Relaxed structures from a DFT study of interstitial Pd in BN (P63/mmc)

They can include metastable forms and reference structures, such as a clean host or a free molecule. Learned potentials proposed many of the starting structures, and made any amorphous part.

A periodic cell (B100N100Pd, charge -1, net moment 1 μB), relaxed in r2SCAN+rVV10:
201
Lattice="12.5026 0 0 6.2513 10.8276 0 0 0 13.0573" pbc="T T T"
N 3.75 0.721 1.646
N 6.254 0.721 1.636
B 5.002 1.442 1.622
N 5.002 2.887 1.618
N 7.504 2.886 1.64
B 3.75 3.61 1.636
B 6.253 3.61 1.622
N 6.251 5.055 1.643
N 8.753 5.053 1.614
N 11.253 5.053 1.628
N 13.753 5.052 1.641
B 7.502 5.776 1.649
B 10.003 5.774 1.614
B 12.503 5.774 1.626
N 10.003 7.218 1.613
N 12.503 7.218 1.621
B 11.253 7.939 1.61
N 11.253 9.383 1.61
B 12.505 10.104 1.646
B 2.494 1.439 1.705
B 7.51 1.439 1.688
N 2.5 2.886 1.666
N 10.002 2.891 1.741
B 8.754 3.608 1.655
B 11.253 3.609 1.705
B 13.752 3.608 1.679
N 3.752 5.054 1.661
B 5.001 5.783 1.699
B 15.003 5.776 1.673
N 7.505 7.216 1.727
N 15.001 7.216 1.743
B 8.753 7.94 1.686
B 13.753 7.939 1.693
N 8.756 9.382 1.73
N 13.751 9.382 1.727
B 10.001 10.104 1.651
N 1.25 0.721 1.839
N 8.754 0.721 1.824
N 12.504 2.891 1.755
N 5.002 7.219 1.831
B 10.008 1.45 1.893
B 12.498 1.45 1.902
B 6.261 7.941 1.886
B 16.245 7.941 1.891
B 7.506 10.097 1.89
B 15 10.097 1.883
B 17.505 10.106 1.928
N 11.253 0.757 2.085
N 6.283 9.365 2.075
N 16.224 9.366 2.072
B 3.749 0.723 4.912
B 6.25 0.723 4.908
N 2.5 1.445 4.936
N 4.999 1.444 4.9
N 7.498 1.445 4.925
B 2.499 2.887 4.922
B 4.999 2.888 4.902
B 7.499 2.888 4.91
B 9.999 2.887 4.936
B 12.5 2.887 4.945
N 3.749 3.609 4.908
N 6.248 3.609 4.899
N 8.748 3.61 4.911
N 11.25 3.61 4.927
N 13.751 3.609 4.924
B 3.749 5.053 4.918
B 6.248 5.053 4.909
B 8.749 5.053 4.896
B 11.25 5.053 4.898
B 13.751 5.053 4.909
N 4.999 5.773 4.93
N 7.499 5.774 4.903
N 9.999 5.775 4.885
N 12.501 5.774 4.895
N 15.001 5.774 4.918
B 7.498 7.219 4.923
B 9.999 7.219 4.887
B 12.501 7.219 4.893
B 15.002 7.219 4.936
N 8.749 7.941 4.908
N 11.25 7.941 4.881
N 13.751 7.94 4.916
B 8.748 9.386 4.928
B 11.25 9.385 4.893
B 13.752 9.386 4.925
N 10.001 10.107 4.906
N 12.5 10.107 4.904
B 1.248 0.723 4.966
B 8.749 0.723 4.958
B 11.25 0.722 4.976
N 9.997 1.446 4.976
N 12.502 1.445 4.982
B 4.999 7.219 4.958
N 6.249 7.939 4.969
N 16.251 7.938 4.972
B 6.248 9.385 4.972
B 16.252 9.385 4.972
N 7.501 10.107 4.972
N 14.999 10.107 4.97
N 17.501 10.107 4.996
N 11.253 0.726 8.047
N 6.255 9.383 8.043
N 16.25 9.382 8.043
N 1.251 0.722 8.086
N 3.751 0.722 8.125
N 6.252 0.722 8.125
N 8.752 0.722 8.085
B 2.499 1.443 8.117
B 5.002 1.443 8.133
B 7.504 1.443 8.115
B 10.004 1.444 8.082
B 12.501 1.444 8.08
N 2.501 2.888 8.127
N 5.002 2.888 8.136
N 7.502 2.888 8.126
N 10.002 2.89 8.1
N 12.503 2.89 8.101
B 3.751 3.61 8.133
B 6.252 3.61 8.133
B 8.753 3.61 8.121
B 11.252 3.61 8.111
B 13.752 3.61 8.122
N 3.751 5.053 8.122
N 6.252 5.053 8.122
N 8.753 5.054 8.125
N 11.253 5.054 8.125
N 13.753 5.054 8.126
B 5.001 5.777 8.111
B 7.503 5.776 8.117
B 10.003 5.775 8.127
B 12.502 5.775 8.127
B 15.003 5.776 8.118
N 5.002 7.218 8.079
N 7.504 7.218 8.094
N 10.003 7.219 8.122
N 12.502 7.218 8.122
N 15.002 7.218 8.094
B 6.253 7.942 8.074
B 8.752 7.941 8.106
B 11.253 7.94 8.125
B 13.753 7.94 8.105
B 16.253 7.942 8.074
N 8.754 9.383 8.096
N 11.253 9.384 8.124
N 13.752 9.383 8.095
B 7.5 10.104 8.079
B 10.002 10.105 8.119
B 12.504 10.105 8.118
B 15.005 10.104 8.076
B 17.504 10.106 8.076
N 17.503 10.106 10.707
B 11.252 0.706 11.13
B 6.237 9.392 11.123
B 16.265 9.391 11.116
B 1.254 0.725 11.21
B 8.746 0.725 11.205
N 9.99 1.451 11.163
N 12.513 1.451 11.165
B 5 7.213 11.2
N 6.252 7.926 11.156
N 16.251 7.926 11.152
N 7.513 10.111 11.162
N 14.99 10.111 11.155
N 2.503 1.446 11.328
N 7.497 1.446 11.325
B 10 2.88 11.296
B 12.503 2.88 11.295
N 11.252 3.607 11.338
N 5 5.77 11.32
B 7.494 7.22 11.291
B 15.009 7.22 11.286
N 8.749 7.941 11.337
N 13.754 7.941 11.33
B 8.746 9.389 11.294
B 13.757 9.389 11.288
B 3.75 0.722 11.368
B 6.25 0.722 11.367
N 5 1.444 11.399
B 2.5 2.887 11.369
B 5 2.887 11.401
B 7.5 2.887 11.368
N 3.75 3.609 11.397
N 6.249 3.608 11.399
N 8.749 3.609 11.368
N 13.753 3.609 11.366
B 11.251 5.049 11.388
B 3.75 5.053 11.364
B 6.25 5.052 11.365
B 8.749 5.052 11.386
B 13.753 5.052 11.385
N 7.5 5.773 11.365
N 10 5.774 11.399
N 12.502 5.774 11.396
N 15.003 5.774 11.361
B 9.998 7.22 11.388
B 12.505 7.22 11.385
N 11.251 7.94 11.397
B 11.252 9.386 11.385
N 10.002 10.107 11.367
N 12.501 10.107 11.364
Pd 17.5 10.101 12.884

A periodic cell (B100N100Pd, charge +1, net moment 1 μB), relaxed in r2SCAN+rVV10:
201
Lattice="12.5026 0 0 6.2513 10.8276 0 0 0 13.0573" pbc="T T T"
Pd 11.255 0 0
N 6.253 0.724 1.648
B 5.003 1.447 1.636
N 5.002 2.889 1.626
B 3.753 3.611 1.643
B 6.251 3.611 1.63
N 3.752 5.054 1.648
N 6.252 5.055 1.628
N 8.753 5.053 1.623
B 7.502 5.774 1.633
B 10.003 5.776 1.631
B 12.505 5.776 1.645
N 10.003 7.22 1.619
N 12.505 7.22 1.634
B 11.254 7.942 1.626
N 11.254 9.386 1.622
N 3.752 0.724 1.653
B 2.509 1.448 1.717
B 7.497 1.447 1.705
N 2.502 2.889 1.676
N 7.503 2.888 1.654
B 8.749 3.613 1.674
B 11.254 3.614 1.733
B 13.758 3.613 1.696
N 11.254 5.051 1.651
N 13.755 5.053 1.652
B 5.002 5.773 1.668
B 15.005 5.774 1.664
N 7.503 7.219 1.676
N 15.004 7.218 1.703
B 8.754 7.939 1.666
B 13.753 7.939 1.686
N 8.752 9.386 1.705
N 13.755 9.386 1.714
B 10.005 10.108 1.656
B 12.502 10.108 1.656
N 1.258 0.723 1.838
N 8.747 0.723 1.832
N 10.002 2.888 1.76
N 12.505 2.888 1.771
N 5.002 7.219 1.756
B 6.257 7.927 1.8
B 16.25 7.927 1.813
B 7.516 10.104 1.849
B 9.98 1.461 1.892
B 12.527 1.461 1.897
B 14.991 10.104 1.854
N 11.254 0.724 2.016
N 6.263 9.373 1.958
N 16.244 9.373 1.967
B 17.505 10.071 2.083
B 3.751 0.722 4.919
B 6.251 0.722 4.918
N 2.501 1.444 4.934
N 5.001 1.443 4.911
N 7.501 1.444 4.93
B 2.501 2.888 4.928
B 5.001 2.887 4.912
B 7.501 2.888 4.921
B 10.002 2.89 4.944
B 12.503 2.89 4.948
N 3.751 3.609 4.914
N 6.252 3.609 4.907
N 8.752 3.609 4.918
N 11.252 3.61 4.934
N 13.753 3.609 4.929
B 3.751 5.053 4.919
B 6.252 5.052 4.911
B 8.752 5.053 4.905
B 11.252 5.054 4.912
B 13.753 5.053 4.919
N 5.001 5.774 4.92
N 7.502 5.774 4.9
N 10.002 5.774 4.895
N 12.502 5.774 4.907
N 15.003 5.774 4.92
B 5.001 7.216 4.945
B 7.503 7.217 4.917
B 10.003 7.218 4.895
B 12.502 7.218 4.905
B 15.002 7.217 4.936
N 6.251 7.939 4.947
N 8.753 7.94 4.902
N 11.252 7.94 4.892
N 13.752 7.94 4.92
B 8.754 9.383 4.923
B 11.252 9.383 4.903
B 13.751 9.383 4.93
N 10.002 10.105 4.909
N 12.502 10.105 4.912
B 1.253 0.722 4.956
B 8.749 0.722 4.955
B 11.252 0.724 4.981
N 10.002 1.444 4.962
N 12.503 1.444 4.964
N 16.253 7.939 4.957
B 6.254 9.382 4.969
B 16.251 9.382 4.974
N 7.502 10.105 4.952
N 15.002 10.105 4.958
N 17.504 10.105 4.975
N 1.252 0.722 8.098
N 3.752 0.722 8.145
N 6.252 0.722 8.149
N 8.752 0.722 8.106
N 11.253 0.723 8.082
B 2.503 1.444 8.127
B 7.5 1.445 8.136
B 10 1.446 8.088
B 12.506 1.446 8.083
N 2.501 2.888 8.136
N 10.003 2.888 8.111
N 12.504 2.888 8.1
B 8.751 3.61 8.141
B 11.253 3.611 8.112
B 13.755 3.611 8.121
N 11.253 5.053 8.138
N 13.754 5.053 8.137
B 5.002 5.773 8.146
B 10.002 5.775 8.147
B 12.503 5.775 8.138
B 15.004 5.774 8.138
N 5.001 7.218 8.124
N 7.502 7.219 8.139
N 12.503 7.219 8.143
N 15.004 7.218 8.129
B 6.252 7.938 8.114
B 8.753 7.94 8.137
B 11.253 7.94 8.146
B 13.753 7.94 8.13
B 16.253 7.938 8.11
N 6.252 9.384 8.095
N 8.753 9.384 8.127
N 11.253 9.384 8.147
N 13.753 9.384 8.124
N 16.254 9.384 8.094
B 7.505 10.106 8.101
B 10.003 10.106 8.139
B 12.503 10.106 8.139
B 15.001 10.106 8.102
B 17.504 10.104 8.076
B 5.002 1.444 8.155
N 5.001 2.887 8.165
N 7.501 2.888 8.156
B 3.752 3.61 8.152
B 6.251 3.61 8.163
N 3.752 5.053 8.15
N 6.252 5.053 8.163
N 8.752 5.053 8.158
B 7.502 5.774 8.152
N 10.003 7.219 8.151
B 11.252 0.757 10.974
N 17.503 10.104 11.042
N 9.991 1.455 11.099
N 12.512 1.455 11.091
B 1.263 0.724 11.203
B 8.737 0.724 11.209
B 12.506 2.901 11.246
B 6.274 9.367 11.164
B 16.229 9.367 11.162
N 7.507 10.104 11.223
N 14.996 10.105 11.222
N 2.498 1.442 11.343
B 9.997 2.9 11.258
N 11.251 3.608 11.303
B 5 7.214 11.325
N 6.251 7.939 11.297
N 16.251 7.939 11.288
B 13.745 9.38 11.343
B 3.751 0.72 11.401
B 6.249 0.719 11.402
N 5 1.442 11.435
N 7.502 1.442 11.353
B 2.501 2.889 11.373
B 5 2.886 11.432
B 7.5 2.888 11.391
N 3.749 3.608 11.425
N 6.251 3.608 11.439
N 8.751 3.609 11.381
N 13.752 3.609 11.357
B 3.749 5.052 11.415
B 6.251 5.052 11.427
B 8.752 5.053 11.425
B 11.252 5.055 11.391
B 13.752 5.054 11.397
N 5 5.776 11.408
N 7.501 5.775 11.435
N 10.002 5.773 11.43
N 12.501 5.773 11.412
N 15.002 5.775 11.408
B 7.505 7.215 11.382
B 10.003 7.217 11.428
B 12.501 7.217 11.417
B 14.998 7.215 11.364
N 8.751 7.94 11.402
N 11.251 7.938 11.432
N 13.752 7.939 11.384
B 8.757 9.38 11.35
B 11.251 9.381 11.422
N 10.001 10.104 11.408
N 12.501 10.104 11.405

A periodic cell (B48N48Pd, charge +1, net moment 1 μB), relaxed in r2SCAN+rVV10 with forces of up to 0.17 eV/Å left:
97
Lattice="3.7508 -6.4965 6.5286 -7.5016 0 6.5286 -5.001 -8.662 0" pbc="T T T"
B -3.74 -9.384 1.578
N -6.244 -7.94 1.606
N -3.743 -7.94 1.591
B -4.992 -7.218 1.608
B -2.492 -7.218 1.632
N -2.493 -5.775 1.624
B -3.741 -5.054 1.644
B -1.244 -5.051 1.626
N -1.243 -3.609 1.591
B -2.492 -2.888 1.613
B 0.007 -2.888 1.58
N -2.496 -1.443 1.609
N 0.008 -1.442 1.57
B -1.244 -0.722 1.578
N -4.994 -5.775 1.66
N -3.742 -3.61 1.658
B -5.015 -10.13 4.52
N -3.757 -9.363 4.537
N -5.014 -11.561 4.611
B -3.758 -7.897 4.624
N -5.021 -7.188 4.648
B -3.761 -12.275 4.746
B -2.497 -10.103 4.728
N -6.258 -9.375 4.689
B -6.274 -7.906 4.713
N -2.516 -11.539 4.785
B -7.526 -10.103 4.817
N -2.513 -7.203 4.787
B -5.02 -5.751 4.814
B -2.517 -5.758 4.835
N -1.267 -5.042 4.845
B -1.267 -3.606 4.759
N -2.513 -2.876 4.826
N -8.761 -9.376 4.908
N -1.27 -9.373 4.871
B -8.769 -7.931 4.919
B -1.264 -7.927 4.869
N -7.516 -7.208 4.867
N -0.018 -7.207 4.94
B -7.518 -5.761 4.937
B -0.018 -5.765 4.885
N -6.268 -5.041 4.924
N -3.767 -5.038 4.851
N 1.235 -5.045 4.867
B -3.768 -3.597 4.891
B -6.267 -3.598 4.979
N -5.015 -2.876 4.955
B -5.017 -1.434 4.957
Pd -4.695 -9.237 6.549
N -9.992 -10.108 8.149
N -6.244 -3.612 8.13
B -3.743 -13.718 8.198
B -8.749 -9.381 8.238
N -8.745 -7.939 8.235
N -1.248 -7.946 8.243
B 0.006 -7.222 8.176
N -7.495 -5.774 8.211
N -2.495 -5.783 8.222
N 0.007 -5.778 8.188
B -6.246 -5.051 8.198
B -3.742 -5.055 8.22
B -1.243 -5.061 8.225
N -3.743 -3.613 8.193
B -4.993 -2.89 8.151
N -6.246 -12.277 8.296
N -3.745 -12.274 8.313
B -7.498 -11.554 8.277
B -2.486 -11.562 8.316
N -7.503 -10.11 8.343
B -1.234 -9.391 8.286
B -7.503 -7.209 8.315
B -2.486 -7.22 8.283
N -4.995 -5.777 8.262
B -4.998 -11.574 8.412
N -2.477 -10.119 8.44
N -3.747 -7.953 8.42
B -5.006 -7.202 8.412
B -6.275 -9.38 8.508
N -6.255 -7.928 8.478
N -5.006 -10.116 8.603
B -3.713 -9.405 8.573
B -8.767 -12.264 11.431
B -7.518 -14.429 11.497
N -8.767 -13.705 11.471
N -6.265 -13.708 11.494
B -6.269 -12.264 11.51
N -7.52 -11.54 11.488
N -5.018 -11.542 11.526
B -7.518 -10.098 11.486
N -6.27 -9.376 11.537
N -3.766 -9.374 11.543
B -6.269 -7.932 11.517
B -3.768 -7.93 11.538
N -5.018 -7.208 11.521
N -2.516 -7.21 11.512
B -5.017 -5.766 11.469
B -5.018 -10.098 11.55

A periodic cell (B48N48Pd, charge +2, net moment 2 μB), relaxed in HSE06:
97
Lattice="3.7508 -6.4965 6.5286 -7.5016 0 6.5286 -5.001 -8.662 0" pbc="T T T"
Pd -5.001 -8.663 0.009
B -2.474 -7.209 1.731
N -2.501 -5.779 1.696
B -1.246 -5.06 1.662
B -3.747 -5.048 1.728
N -3.75 -3.613 1.688
N -1.251 -3.613 1.692
B -2.505 -2.897 1.724
B 0.001 -2.92 1.721
N -6.252 -7.944 1.836
N -3.751 -7.945 1.841
N -5.001 -5.768 1.797
N -2.511 -1.451 1.79
N 0 -1.447 1.838
B -3.714 -9.409 1.903
B -5.001 -7.182 1.909
B -1.285 -0.745 1.904
B -8.742 -7.939 4.849
B -0.014 -5.771 4.848
N 1.239 -5.045 4.763
B -6.248 -3.619 4.841
B -4.977 -1.458 4.832
B -3.759 -12.261 4.858
N -5.003 -11.547 4.92
N -2.502 -11.548 4.882
B -7.499 -10.109 4.933
B -2.501 -10.1 4.93
N -8.753 -9.383 4.883
N -6.252 -9.383 4.942
N -3.751 -9.383 4.944
N -1.25 -9.382 4.925
B -6.251 -7.939 4.947
B -1.256 -7.939 4.921
N -7.501 -7.218 4.903
N -5.001 -7.218 4.946
N -2.501 -7.218 4.942
N 0 -7.216 4.869
B -7.502 -5.774 4.888
B -5.001 -5.774 4.938
B -2.504 -5.774 4.94
N -6.253 -5.053 4.901
N -3.752 -5.052 4.943
N -1.253 -5.052 4.913
B -3.748 -3.613 4.925
B -1.253 -3.609 4.929
N -5.003 -2.886 4.875
N -2.503 -2.887 4.94
B -5.002 -10.105 4.954
B -3.75 -7.939 4.96
N -6.251 -12.274 8.134
B -7.5 -11.551 8.146
B -5.005 -11.548 8.149
N -5 -10.109 8.132
B -6.248 -9.387 8.135
B -3.752 -9.386 8.136
N -6.252 -7.943 8.132
N -3.752 -7.942 8.129
B -5.002 -7.222 8.114
B -2.502 -7.221 8.127
N -7.502 -5.778 8.15
N -5.002 -5.778 8.13
N -2.501 -5.777 8.132
B -6.251 -5.06 8.145
B -3.751 -5.056 8.121
B -1.254 -5.052 8.142
B -3.776 -13.702 8.242
N -3.749 -12.274 8.199
B -2.504 -11.542 8.233
N -7.499 -10.108 8.161
N -2.501 -10.108 8.173
B -8.739 -9.39 8.227
B -1.251 -9.387 8.187
N -8.752 -7.945 8.206
N -1.252 -7.944 8.171
B -7.497 -7.221 8.154
B -0.011 -7.222 8.225
N 0.001 -5.778 8.191
N -6.251 -3.612 8.193
N -3.75 -3.613 8.155
B -4.994 -2.899 8.217
N -9.992 -10.116 8.311
B -7.468 -14.415 11.17
N -8.753 -13.713 11.236
B -3.752 -7.979 11.165
N -5.001 -7.215 11.233
N -2.502 -7.217 11.238
B -5.039 -5.751 11.171
N -6.242 -13.709 11.284
B -5.007 -10.112 11.346
N -3.752 -9.393 11.277
B -6.278 -7.952 11.344
B -6.248 -12.263 11.351
B -8.754 -12.24 11.354
N -7.502 -11.548 11.383
N -5.003 -11.548 11.387
B -7.507 -10.101 11.413
N -6.252 -9.382 11.379

A periodic cell (B48N48Pd, charge +1, net moment 1 μB), relaxed in HSE06:
97
Lattice="3.7508 -6.4965 6.5286 -7.5016 0 6.5286 -5.001 -8.662 0" pbc="T T T"
B -1.238 -5.051 1.649
B -2.482 -7.215 1.699
N -2.488 -5.773 1.674
B -3.735 -5.051 1.708
N -3.737 -3.61 1.705
N -1.237 -3.607 1.728
B -3.723 -9.385 1.819
N -3.732 -7.938 1.821
N -4.988 -5.773 1.767
B -2.49 -2.898 1.79
B 0.018 -2.898 1.757
B -4.965 -7.201 1.883
N -2.495 -1.453 1.933
N 0.023 -1.453 1.919
N -6.24 -7.937 1.994
B -1.236 -0.754 2.054
N 1.252 -5.043 4.605
N 0.006 -7.217 4.707
B -0.004 -5.771 4.708
B -3.743 -12.26 4.768
N -2.489 -11.55 4.798
B -1.244 -7.941 4.83
N -1.239 -5.053 4.849
N -4.987 -11.55 4.898
B -2.488 -10.105 4.879
N -8.741 -9.384 4.932
N -3.736 -9.386 4.942
N -1.238 -9.383 4.855
B -8.742 -7.941 4.92
B -3.737 -7.942 4.949
N -2.487 -7.219 4.903
B -7.49 -5.773 4.929
B -2.491 -5.776 4.903
N -6.24 -5.051 4.93
N -3.738 -5.053 4.94
B -6.236 -3.611 4.872
B -3.74 -3.61 4.937
B -1.239 -3.608 4.904
N -4.99 -2.885 4.896
B -4.985 -1.445 4.857
B -7.49 -10.108 4.966
B -4.987 -10.107 4.953
N -6.238 -9.384 4.974
B -6.24 -7.938 4.983
N -7.492 -7.217 4.957
N -4.988 -7.219 4.969
B -4.989 -5.774 4.953
N -2.489 -2.889 4.952
Pd 2.517 -6.495 6.527
B -7.489 -11.546 8.115
N -7.491 -10.103 8.114
N -4.988 -10.105 8.123
B -6.24 -9.383 8.1
B -3.738 -9.384 8.125
N -6.239 -7.938 8.085
N -3.736 -7.939 8.096
B -7.489 -7.215 8.106
B -4.988 -7.217 8.07
B -2.486 -7.217 8.132
N -7.492 -5.771 8.113
N -4.987 -5.771 8.078
N -2.485 -5.773 8.119
B -6.241 -5.051 8.101
B -3.735 -5.049 8.086
N -3.739 -3.606 8.099
B -4.987 -2.885 8.149
N -6.239 -12.27 8.154
B -4.992 -11.545 8.18
N -9.99 -10.103 8.205
N -2.486 -10.106 8.173
B -8.738 -9.379 8.152
B -1.236 -9.385 8.204
N -8.74 -7.936 8.153
N -1.235 -7.939 8.208
B -1.24 -5.049 8.194
N -6.239 -3.607 8.155
N -3.74 -12.268 8.276
B -2.488 -11.544 8.252
B 0.002 -7.221 8.346
N 0.008 -5.774 8.33
B -3.762 -13.696 8.399
B -4.989 -5.739 11
N -8.731 -13.703 11.121
N -4.991 -7.219 11.059
B -7.478 -14.434 11.235
B -6.264 -7.956 11.173
B -3.717 -7.956 11.18
N -2.484 -7.218 11.249
B -8.737 -12.258 11.265
B -7.494 -10.106 11.348
B -4.989 -10.108 11.33
N -6.24 -9.384 11.289
N -3.738 -9.383 11.305
N -6.242 -13.714 11.373
B -6.24 -12.269 11.379
N -7.489 -11.547 11.351
N -4.99 -11.546 11.41

A periodic cell (B48N48Pd), relaxed in HSE06:
97
Lattice="3.7508 -6.4965 6.5286 -7.5016 0 6.5286 -5.001 -8.662 0" pbc="T T T"
B -2.489 -7.211 1.735
N -4.993 -5.769 1.734
N -2.491 -5.769 1.695
B -3.741 -5.05 1.703
B -1.242 -5.045 1.678
N -3.747 -3.608 1.694
B -3.731 -9.378 1.848
N -1.242 -3.603 1.757
B -2.5 -2.89 1.8
B 0.011 -2.889 1.793
N -3.734 -7.93 1.865
B -4.988 -7.205 1.857
N -2.518 -1.455 1.931
N -6.248 -7.927 1.965
N 0.015 -1.446 1.962
B -1.266 -0.731 1.981
N 1.244 -5.04 4.739
B -3.747 -12.266 4.84
N -2.494 -11.545 4.841
N 0.004 -7.212 4.789
B 0.001 -5.766 4.806
B -6.245 -3.607 4.829
B -4.992 -1.437 4.787
N -4.996 -11.546 4.934
B -7.498 -10.103 4.949
B -2.493 -10.103 4.904
N -8.745 -9.379 4.895
N -1.243 -9.378 4.88
B -8.747 -7.936 4.882
B -1.244 -7.934 4.877
N -7.498 -7.214 4.943
N -2.495 -7.215 4.933
B -7.498 -5.771 4.906
B -4.997 -5.769 4.943
B -2.495 -5.771 4.929
N -6.248 -5.05 4.906
N -3.746 -5.05 4.937
N -1.247 -5.047 4.901
B -3.75 -3.606 4.92
B -1.247 -3.604 4.933
N -4.996 -2.881 4.852
B -4.996 -10.103 4.965
N -6.247 -9.379 4.98
N -3.744 -9.382 4.958
B -6.247 -7.935 4.97
B -3.745 -7.938 4.96
N -4.995 -7.213 4.97
N -2.499 -2.884 4.95
Pd 3.078 -6.875 6.51
N -6.242 -12.267 8.127
B -7.493 -11.543 8.113
B -4.994 -11.544 8.143
N -7.495 -10.099 8.121
N -4.993 -10.101 8.104
N -2.493 -10.105 8.139
B -6.244 -9.378 8.099
B -3.741 -9.38 8.102
N -6.244 -7.934 8.087
N -3.742 -7.936 8.073
B -7.493 -7.21 8.128
B -4.993 -7.211 8.073
B -2.491 -7.214 8.107
N -7.495 -5.766 8.141
N -4.993 -5.766 8.075
N -2.491 -5.77 8.097
B -6.243 -5.046 8.128
B -3.741 -5.045 8.09
N -3.743 -3.6 8.107
N -3.745 -12.269 8.212
B -2.494 -11.546 8.207
N -9.992 -10.099 8.237
B -8.742 -9.375 8.177
B -1.244 -9.381 8.175
N -8.743 -7.932 8.184
N -1.242 -7.938 8.165
B -1.241 -5.049 8.152
N -6.244 -3.602 8.191
B -4.992 -2.88 8.177
B -3.75 -13.706 8.323
B 0 -7.218 8.299
N 0.007 -5.772 8.257
N -5.006 -7.217 11.004
N -8.734 -13.693 11.129
N -2.475 -7.212 11.144
B -7.485 -14.426 11.191
B -6.255 -7.94 11.223
B -3.739 -7.943 11.178
B -4.999 -5.758 11.178
N -6.243 -13.707 11.329
B -8.743 -12.262 11.281
N -7.493 -11.541 11.345
B -4.994 -10.103 11.312
N -6.245 -9.38 11.301
N -3.742 -9.391 11.26
B -6.245 -12.264 11.355
N -4.995 -11.544 11.388
B -7.495 -10.1 11.361

A periodic cell (B48N48Pd, charge -1, net moment 1 μB), relaxed in HSE06:
97
Lattice="3.7508 -6.4965 6.5286 -7.5016 0 6.5286 -5.001 -8.662 0" pbc="T T T"
B -2.495 -7.211 1.7
N -2.49 -5.765 1.689
B -3.74 -5.043 1.716
B -1.237 -5.04 1.687
N -3.739 -3.602 1.734
N -3.739 -7.931 1.824
N -4.989 -5.762 1.751
N -1.237 -3.602 1.804
B -3.732 -9.383 1.866
B -4.994 -7.203 1.889
B -2.494 -2.878 1.867
B 0.023 -2.881 1.852
B -1.234 -0.713 1.892
N -2.518 -1.452 2.028
N 0.047 -1.456 2.036
N -6.239 -7.897 2.054
N -0.001 -7.206 4.675
B 0.005 -5.764 4.736
N 1.25 -5.037 4.696
B -3.74 -12.27 4.839
N -1.234 -9.376 4.839
B -1.235 -7.928 4.813
B -6.246 -3.598 4.817
B -4.995 -1.428 4.839
N -4.989 -11.545 4.947
N -2.487 -11.541 4.856
B -2.484 -10.098 4.9
N -8.742 -9.373 4.946
B -8.742 -7.93 4.927
N -2.488 -7.208 4.907
B -7.49 -5.767 4.905
B -4.992 -5.765 4.948
B -2.489 -5.764 4.911
N -6.241 -5.043 4.901
N -3.741 -5.043 4.941
N -1.241 -5.042 4.873
B -3.744 -3.598 4.936
B -1.24 -3.6 4.937
N -4.992 -2.876 4.874
B -7.492 -10.095 4.971
B -4.99 -10.1 4.97
N -6.239 -9.374 5.003
N -3.736 -9.377 4.967
B -6.239 -7.931 4.978
B -3.735 -7.933 4.961
N -7.491 -7.209 4.968
N -4.985 -7.209 4.981
N -2.492 -2.879 4.974
Pd 2.508 -7.221 6.354
N -6.244 -7.931 8.05
N -6.234 -12.265 8.147
B -7.486 -11.543 8.116
N -7.491 -10.1 8.102
N -4.99 -10.095 8.092
N -2.486 -10.099 8.14
B -6.242 -9.372 8.076
B -3.736 -9.375 8.092
N -8.745 -7.932 8.146
N -3.735 -7.933 8.051
B -7.494 -7.209 8.1
B -4.989 -7.209 8.076
B -2.486 -7.214 8.117
N -7.489 -5.764 8.13
N -4.987 -5.762 8.054
N -2.483 -5.769 8.114
B -6.236 -5.042 8.125
B -3.735 -5.045 8.09
N -3.736 -3.601 8.113
N -3.741 -12.258 8.248
B -4.986 -11.537 8.157
B -2.488 -11.54 8.222
N -9.985 -10.099 8.236
B -8.741 -9.376 8.153
B -1.236 -9.377 8.201
N -1.238 -7.934 8.206
B -1.23 -5.05 8.188
N -6.235 -3.601 8.211
B -4.986 -2.879 8.184
N 0.015 -5.766 8.322
B -3.732 -13.699 8.396
B 0.009 -7.218 8.373
N -4.989 -7.209 10.743
B -6.227 -7.923 11.14
N -8.73 -13.7 11.204
B -4.989 -10.103 11.237
N -6.24 -9.387 11.184
N -3.737 -9.389 11.2
B -3.753 -7.924 11.16
N -2.477 -7.204 11.22
B -4.991 -5.784 11.17
B -7.485 -14.425 11.258
B -8.739 -12.27 11.317
N -7.489 -11.542 11.347
B -7.482 -10.097 11.305
N -6.237 -13.703 11.382
B -6.239 -12.261 11.367
N -4.987 -11.544 11.363
